Relaxed structures: CdSnO3

A uniaxial stress strained CdSnO3 along [11-20]. Positive strain is tensile. The atoms and the rest of the lattice relaxed, so that the only stress is the imposed one.

CdSnO3 (R-3), relaxed in OFR2 (VASP):
{"group": "R-3", "cell": {"a": 5.492, "c": 14.978}, "sites": [["Cd", "6c", 0, 0, 0.1335], ["O", "18f", 0.0211, 0.3855, 0.9227], ["Sn", "6c", 0, 0, 0.3463]]}

CdSnO3 (R-3), -1.5% uniaxial strain along [11-20], relaxed in r2SCAN (our DFT code):
{"group": "P-1", "cell": {"a": 5.394, "b": 5.483, "c": 5.927, "alpha": 62.57, "beta": 63.1, "gamma": 60.54}, "sites": [["Cd", "2i", 0.1356, 0.1373, 0.5953], ["O", "2i", 0.0535, 0.4632, 0.7704], ["O", "2i", 0.2888, 0.9428, 0.2283], ["O", "2i", 0.4593, 0.7123, 0.7701], ["Sn", "2i", 0.3469, 0.3436, 0.9631]]}

CdSnO3 (R-3), -1.5% uniaxial strain along [11-20], relaxed in PBEsol (our DFT code):
{"group": "P-1", "cell": {"a": 5.4, "b": 5.489, "c": 5.914, "alpha": 62.41, "beta": 62.95, "gamma": 60.55}, "sites": [["Cd", "2i", 0.1349, 0.1368, 0.5974], ["O", "2i", 0.0532, 0.4637, 0.7684], ["O", "2i", 0.287, 0.9428, 0.2305], ["O", "2i", 0.4602, 0.7143, 0.7677], ["Sn", "2i", 0.3473, 0.3439, 0.962]]}

CdSnO3 (R-3), -1.5% uniaxial strain along [11-20], relaxed in HSE06 (our DFT code):
{"group": "P-1", "cell": {"a": 5.381, "b": 5.471, "c": 5.94, "alpha": 62.6, "beta": 89.91, "gamma": 60.55}, "sites": [["Cd", "2i", 0.135, 0.734, 0.4036], ["O", "2i", 0.0534, 0.2347, 0.2277], ["O", "2i", 0.2894, 0.1684, 0.7739], ["O", "2i", 0.4585, 0.4838, 0.2283], ["Sn", "2i", 0.3465, 0.3077, 0.0355]]}

CdSnO3 (R-3), -1.5% uniaxial strain along [11-20], relaxed in LDA (SIESTA):
{"group": "P-1", "cell": {"a": 5.402, "b": 5.49, "c": 5.842, "alpha": 62.17, "beta": 62.61, "gamma": 60.53}, "sites": [["Cd", "2i", 0.1339, 0.1349, 0.6008], ["O", "2i", 0.0511, 0.467, 0.7639], ["O", "2i", 0.2845, 0.9455, 0.2357], ["O", "2i", 0.4638, 0.7168, 0.7636], ["Sn", "2i", 0.3496, 0.3463, 0.9551]]}

CdSnO3 (R-3), -0.75% uniaxial strain along [11-20], relaxed in r2SCAN (our DFT code):
{"group": "P-1", "cell": {"a": 5.435, "b": 5.479, "c": 5.925, "alpha": 62.51, "beta": 62.78, "gamma": 60.27}, "sites": [["Cd", "2i", 0.1349, 0.1358, 0.5962], ["O", "2i", 0.0549, 0.4622, 0.7704], ["O", "2i", 0.2884, 0.9432, 0.2289], ["O", "2i", 0.4603, 0.7122, 0.7702], ["Sn", "2i", 0.3463, 0.3447, 0.9629]]}

CdSnO3 (R-3), -0.75% uniaxial strain along [11-20], relaxed in PBEsol (our DFT code):
{"group": "P-1", "cell": {"a": 5.441, "b": 5.486, "c": 5.909, "alpha": 62.38, "beta": 62.65, "gamma": 60.27}, "sites": [["Cd", "2i", 0.1342, 0.1351, 0.5984], ["O", "2i", 0.0547, 0.4628, 0.7683], ["O", "2i", 0.2865, 0.9434, 0.2311], ["O", "2i", 0.461, 0.7141, 0.768], ["Sn", "2i", 0.3467, 0.3451, 0.9617]]}

CdSnO3 (R-3), -0.75% uniaxial strain along [11-20], relaxed in HSE06 (our DFT code):
{"group": "P-1", "cell": {"a": 5.422, "b": 5.467, "c": 5.936, "alpha": 62.59, "beta": 89.95, "gamma": 60.27}, "sites": [["Cd", "2i", 0.1344, 0.7331, 0.4027], ["O", "2i", 0.0549, 0.2335, 0.2276], ["O", "2i", 0.289, 0.1698, 0.7731], ["O", "2i", 0.4592, 0.4838, 0.228], ["Sn", "2i", 0.3459, 0.3085, 0.0357]]}

CdSnO3 (R-3), -0.75% uniaxial strain along [11-20], relaxed in LDA (SIESTA):
{"group": "P-1", "cell": {"a": 5.443, "b": 5.487, "c": 5.84, "alpha": 62.06, "beta": 62.29, "gamma": 60.27}, "sites": [["Cd", "2i", 0.1331, 0.1336, 0.6019], ["O", "2i", 0.0525, 0.4664, 0.7638], ["O", "2i", 0.2838, 0.9458, 0.2359], ["O", "2i", 0.4649, 0.7168, 0.7636], ["Sn", "2i", 0.349, 0.3474, 0.9547]]}

CdSnO3 (R-3), +0.75% uniaxial strain along [11-20], relaxed in r2SCAN (our DFT code):
{"group": "P-1", "cell": {"a": 5.473, "b": 5.473, "c": 5.914, "alpha": 117.55, "beta": 90.37, "gamma": 119.47}, "sites": [["Cd", "2i", 0.1354, 0.2681, 0.4018], ["O", "2i", 0.0555, 0.7674, 0.2293], ["O", "2i", 0.2883, 0.8282, 0.7706], ["O", "2i", 0.4619, 0.5178, 0.2301], ["Sn", "2i", 0.3455, 0.6923, 0.0376]]}

CdSnO3 (R-3), +0.75% uniaxial strain along [11-20], relaxed in PBEsol (our DFT code):
{"group": "P-1", "cell": {"a": 5.479, "b": 5.479, "c": 5.897, "alpha": 90.38, "beta": 117.68, "gamma": 119.47}, "sites": [["Cd", "2i", 0.2668, 0.1347, 0.3997], ["O", "2i", 0.1743, 0.7136, 0.2317], ["O", "2i", 0.2309, 0.9448, 0.7686], ["O", "2i", 0.482, 0.5376, 0.7677], ["Sn", "2i", 0.3069, 0.6541, 0.9613]]}

CdSnO3 (R-3), +0.75% uniaxial strain along [11-20], relaxed in HSE06 (our DFT code):
{"group": "P-1", "cell": {"a": 5.46, "b": 5.46, "c": 5.924, "alpha": 117.39, "beta": 90.43, "gamma": 119.47}, "sites": [["Cd", "2i", 0.1353, 0.2675, 0.4009], ["O", "2i", 0.0557, 0.7668, 0.2271], ["O", "2i", 0.2888, 0.8302, 0.7726], ["O", "2i", 0.4609, 0.5166, 0.2283], ["Sn", "2i", 0.345, 0.6914, 0.0361]]}

CdSnO3 (R-3), +0.75% uniaxial strain along [11-20], relaxed in LDA (SIESTA):
{"group": "P-1", "cell": {"a": 5.482, "b": 5.482, "c": 5.826, "alpha": 62.03, "beta": 61.96, "gamma": 60.53}, "sites": [["Cd", "2i", 0.1316, 0.1333, 0.6039], ["O", "2i", 0.0551, 0.7164, 0.7636], ["O", "2i", 0.2826, 0.5341, 0.2368], ["O", "2i", 0.4664, 0.053, 0.7638], ["Sn", "2i", 0.348, 0.3483, 0.9541]]}

CdSnO3 (R-3), +1.5% uniaxial strain along [11-20], relaxed in r2SCAN (our DFT code):
{"group": "P-1", "cell": {"a": 5.47, "b": 5.471, "c": 5.906, "alpha": 117.57, "beta": 90.74, "gamma": 118.94}, "sites": [["Cd", "2i", 0.1365, 0.2678, 0.4008], ["O", "2i", 0.0547, 0.7665, 0.229], ["O", "2i", 0.2885, 0.8296, 0.7707], ["O", "2i", 0.4626, 0.5181, 0.2308], ["Sn", "2i", 0.3452, 0.6931, 0.0378]]}

CdSnO3 (R-3), +1.5% uniaxial strain along [11-20], relaxed in PBEsol (our DFT code):
{"group": "P-1", "cell": {"a": 5.477, "b": 5.477, "c": 5.89, "alpha": 117.7, "beta": 90.76, "gamma": 118.94}, "sites": [["Cd", "2i", 0.1359, 0.2665, 0.3987], ["O", "2i", 0.0545, 0.7683, 0.2311], ["O", "2i", 0.2866, 0.827, 0.7684], ["O", "2i", 0.4631, 0.5183, 0.2329], ["Sn", "2i", 0.3456, 0.6938, 0.0389]]}

CdSnO3 (R-3), +1.5% uniaxial strain along [11-20], relaxed in r2SCAN+D3(BJ) (our DFT code):
{"group": "P-1", "cell": {"a": 5.459, "b": 5.459, "c": 5.88, "alpha": 117.66, "beta": 90.7, "gamma": 118.94}, "sites": [["Cd", "2i", 0.1363, 0.2676, 0.4004], ["O", "2i", 0.0546, 0.7668, 0.2299], ["O", "2i", 0.2884, 0.8289, 0.7699], ["O", "2i", 0.4628, 0.5186, 0.2316], ["Sn", "2i", 0.3454, 0.6935, 0.0384]]}

CdSnO3 (R-3), +1.5% uniaxial strain along [11-20], relaxed in OFR2 (VASP):
{"group": "P-1", "cell": {"a": 5.486, "b": 5.487, "c": 5.898, "alpha": 117.72, "beta": 90.73, "gamma": 118.94}, "sites": [["Cd", "2i", 0.1357, 0.2664, 0.3986], ["O", "2i", 0.0544, 0.7672, 0.2313], ["O", "2i", 0.2878, 0.827, 0.7683], ["O", "2i", 0.4639, 0.5192, 0.2329], ["Sn", "2i", 0.3457, 0.694, 0.0393]]}

CdSnO3 (R-3), +1.5% uniaxial strain along [11-20], relaxed in HSE06 (our DFT code):
{"group": "P-1", "cell": {"a": 5.458, "b": 5.458, "c": 5.916, "alpha": 117.37, "beta": 90.85, "gamma": 118.93}, "sites": [["Cd", "2i", 0.1365, 0.267, 0.4], ["O", "2i", 0.0551, 0.766, 0.2266], ["O", "2i", 0.2889, 0.8317, 0.7727], ["O", "2i", 0.4619, 0.517, 0.229], ["Sn", "2i", 0.3447, 0.6921, 0.0363]]}

CdSnO3 (R-3), +1.5% uniaxial strain along [11-20], relaxed in LDA (SIESTA):
{"group": "P-1", "cell": {"a": 5.48, "b": 5.48, "c": 5.816, "alpha": 61.95, "beta": 62.09, "gamma": 61.05}, "sites": [["Cd", "2i", 0.1343, 0.1309, 0.6049], ["O", "2i", 0.0522, 0.467, 0.7639], ["O", "2i", 0.284, 0.9437, 0.2364], ["O", "2i", 0.466, 0.7179, 0.7628], ["Sn", "2i", 0.348, 0.3475, 0.9539]]}

CdSnO3 (R-3), +1.5% uniaxial strain along [11-20], other dimensions held, relaxed in r2SCAN (our DFT code):
{"group": "P-1", "cell": {"a": 5.497, "b": 5.497, "c": 5.922, "alpha": 62.58, "beta": 62.58, "gamma": 60.74}, "sites": [["Cd", "2i", 0.1327, 0.1357, 0.5991], ["O", "2i", 0.0571, 0.7115, 0.7716], ["O", "2i", 0.2884, 0.5384, 0.2294], ["O", "2i", 0.4616, 0.0552, 0.7713], ["Sn", "2i", 0.3449, 0.3453, 0.9628]]}

CdSnO3 (R-3), +1.5% uniaxial strain along [11-20], other dimensions held, relaxed in PBEsol (our DFT code):
{"group": "P-1", "cell": {"a": 5.503, "b": 5.503, "c": 5.905, "alpha": 62.45, "beta": 62.45, "gamma": 60.74}, "sites": [["Cd", "2i", 0.132, 0.135, 0.6011], ["O", "2i", 0.0569, 0.7134, 0.7694], ["O", "2i", 0.2864, 0.538, 0.2316], ["O", "2i", 0.4619, 0.055, 0.7692], ["Sn", "2i", 0.3453, 0.3456, 0.9617]]}

CdSnO3 (R-3), +1.5% uniaxial strain along [11-20], other dimensions held, relaxed in HSE06 (our DFT code):
{"group": "P-1", "cell": {"a": 5.484, "b": 5.484, "c": 5.932, "alpha": 62.69, "beta": 62.69, "gamma": 60.74}, "sites": [["Cd", "2i", 0.1322, 0.1353, 0.6005], ["O", "2i", 0.0571, 0.7109, 0.7736], ["O", "2i", 0.2892, 0.5396, 0.2276], ["O", "2i", 0.4599, 0.0554, 0.7735], ["Sn", "2i", 0.3444, 0.3448, 0.9643]]}

CdSnO3 (R-3), +1.5% uniaxial strain along [11-20], other dimensions held, relaxed in LDA (SIESTA):
{"group": "P-1", "cell": {"a": 5.505, "b": 5.505, "c": 5.836, "alpha": 62.09, "beta": 62.09, "gamma": 60.74}, "sites": [["Cd", "2i", 0.1311, 0.1339, 0.604], ["O", "2i", 0.0548, 0.7163, 0.7647], ["O", "2i", 0.283, 0.5347, 0.236], ["O", "2i", 0.466, 0.0527, 0.7644], ["Sn", "2i", 0.3477, 0.348, 0.9545]]}
